Relaxed structures: BiSbSeTe2

Sheets with different numbers of (001) layers were taken from layered BiSbSeTe2, stacked as in the bulk. Indices refer to the conventional cell of the ordered crystal (Cm). On the hexagonal axes of the simpler crystal in which Sb and Bi aren't told apart, (001) is of the type {0001}. Each sheet stands free in vacuum, and its atoms and in-plane lattice relaxed.

BiSbSeTe2 (Cm), relaxed in r2SCAN+D3(BJ) (VASP):
{"group": "Cm", "cell": {"a": 22.134, "b": 4.254, "c": 10.414, "beta": 103.75}, "sites": [["Bi", "2a", 0.0345, 0.5, 0.8022], ["Bi", "2a", 0.1353, 0, 0.2057], ["Bi", "2a", 0.466, 0, 0.2103], ["Sb", "2a", 0.2003, 0, 0.7994], ["Sb", "2a", 0.302, 0.5, 0.2057], ["Sb", "2a", 0.3654, 0.5, 0.8045], ["Se", "2a", 0.0959, 0.5, 0.3542], ["Se", "2a", 0.265, 0, 0.3485], ["Se", "2a", 0.4236, 0.5, 0.3564], ["Te", "2a", 0.0724, 0, 0.6278], ["Te", "2a", 0.169, 0.5, 0.0024], ["Te", "2a", 0.2376, 0.5, 0.6326], ["Te", "2a", 0.3331, 0, 0.0067], ["Te", "2a", 0.4001, 0, 0.6349], ["Te", "2a", 0.4997, 0.5, 0.0088]]}

BiSbSeTe2 (Cm), relaxed in rev-vdW-DF2 (Quantum ESPRESSO):
{"group": "Cm", "cell": {"a": 22.309, "b": 4.29, "c": 10.236, "beta": 104.06}, "sites": [["Bi", "2a", 0.0334, 0.5, 0.7854], ["Bi", "2a", 0.3645, 0.5, 0.7914], ["Bi", "2a", 0.4659, 0, 0.2014], ["Sb", "2a", 0.135, 0, 0.2005], ["Sb", "2a", 0.1978, 0, 0.79], ["Sb", "2a", 0.3002, 0.5, 0.207], ["Se", "2a", 0.0745, 0, 0.6332], ["Se", "2a", 0.2349, 0.5, 0.6413], ["Se", "2a", 0.4031, 0, 0.6368], ["Te", "2a", 0.0004, 0, 0.9907], ["Te", "2a", 0.1002, 0.5, 0.374], ["Te", "2a", 0.1669, 0.5, 0.9918], ["Te", "2a", 0.2634, 0, 0.3785], ["Te", "2a", 0.3305, 0, 0.9967], ["Te", "2a", 0.4291, 0.5, 0.3813]]}

A sheet of BiSbSeTe2 (Cm), 1 layer, relaxed in r2SCAN+D3(BJ) (VASP):
15
Lattice="11.2243 -0.001 0 -0.798 4.1575 0 0 0 20.4411" pbc="T T F"
Te 7.942 3.68 6.51
Te 4.808 0.923 6.594
Te 0.889 2.326 6.556
Sb 2.441 0.469 8.307
Bi 9.607 1.844 8.272
Sb 5.613 3.233 8.3
Te 7.194 1.381 10.311
Te 3.218 2.773 10.323
Te 0.016 0.003 10.361
Sb 4.774 0.916 12.394
Bi 0.836 2.316 12.436
Bi 8 3.691 12.419
Se 5.5 3.211 13.831
Se 2.523 0.484 13.898
Se 9.624 1.847 13.908

A sheet of BiSbSeTe2 (Cm), 1 layer, relaxed in rev-vdW-DF2 (Quantum ESPRESSO):
15
Lattice="11.2703 -0.0025 0 -0.8018 4.1774 0 0 0 20.4411" pbc="T T F"
Te 0.89 2.336 6.532
Te 7.981 3.697 6.485
Te 4.828 0.927 6.563
Sb 2.448 0.47 8.3
Bi 9.649 1.852 8.265
Sb 5.638 3.248 8.285
Te 7.223 1.386 10.314
Te 3.231 2.786 10.325
Te 0.015 0.003 10.356
Sb 4.796 0.921 12.401
Bi 0.833 2.326 12.449
Bi 8.032 3.707 12.427
Se 2.52 0.484 13.925
Se 9.661 1.854 13.933
Se 5.533 3.228 13.86

A sheet of BiSbSeTe2 (Cm), 2 layers, relaxed in r2SCAN+D3(BJ) (VASP):
30
Lattice="11.2442 -0.0012 0 -0.7995 4.1653 0 0 0 30.4332" pbc="T T F"
Te 7.958 3.687 6.419
Te 4.816 0.924 6.496
Te 0.896 2.331 6.476
Sb 2.448 0.47 8.218
Bi 9.622 1.847 8.181
Sb 5.621 3.238 8.194
Te 7.201 1.382 10.207
Te 3.235 2.78 10.238
Te 0.027 0.005 10.257
Sb 4.788 0.919 12.29
Bi 0.842 2.321 12.33
Bi 8.012 3.697 12.292
Se 5.537 3.222 13.728
Se 2.522 0.484 13.804
Se 9.633 1.849 13.786
Te 10.413 4.158 16.612
Te 7.246 1.391 16.675
Te 3.321 2.797 16.671
Sb 4.89 0.938 18.41
Bi 0.821 2.317 18.382
Sb 8.061 3.707 18.381
Te 9.636 1.849 20.397
Te 5.666 3.247 20.413
Te 2.459 0.472 20.46
Bi 0.012 0.002 22.503
Sb 7.226 1.387 22.484
Bi 3.283 2.79 22.53
Se 7.95 3.685 23.913
Se 4.971 0.954 23.986
Se 0.833 2.319 23.988

A sheet of BiSbSeTe2 (Cm), 2 layers, relaxed in rev-vdW-DF2 (Quantum ESPRESSO):
30
Lattice="11.3127 -0.0022 0 -0.8047 4.1926 0 0 0 30.4332" pbc="T T F"
Te 4.848 0.93 6.545
Te 0.904 2.347 6.535
Te 8.015 3.712 6.475
Sb 2.462 0.473 8.29
Bi 9.686 1.859 8.251
Sb 5.658 3.259 8.254
Te 0.032 0.006 10.327
Te 7.248 1.391 10.286
Te 3.263 2.8 10.322
Sb 4.825 0.926 12.375
Bi 0.846 2.336 12.413
Bi 8.065 3.721 12.367
Se 5.595 3.247 13.847
Se 2.522 0.484 13.92
Se 9.695 1.861 13.894
Te 10.484 4.186 16.509
Te 7.286 1.398 16.555
Te 3.327 2.812 16.566
Sb 4.913 0.943 18.322
Bi 0.825 2.332 18.306
Sb 8.107 3.729 18.284
Te 9.687 1.859 20.321
Te 5.694 3.266 20.338
Te 2.473 0.475 20.383
Bi 0.008 0.002 22.431
Sb 7.268 1.395 22.412
Bi 3.296 2.806 22.468
Se 4.987 0.957 23.935
Se 0.831 2.333 23.93
Se 8.005 3.71 23.859
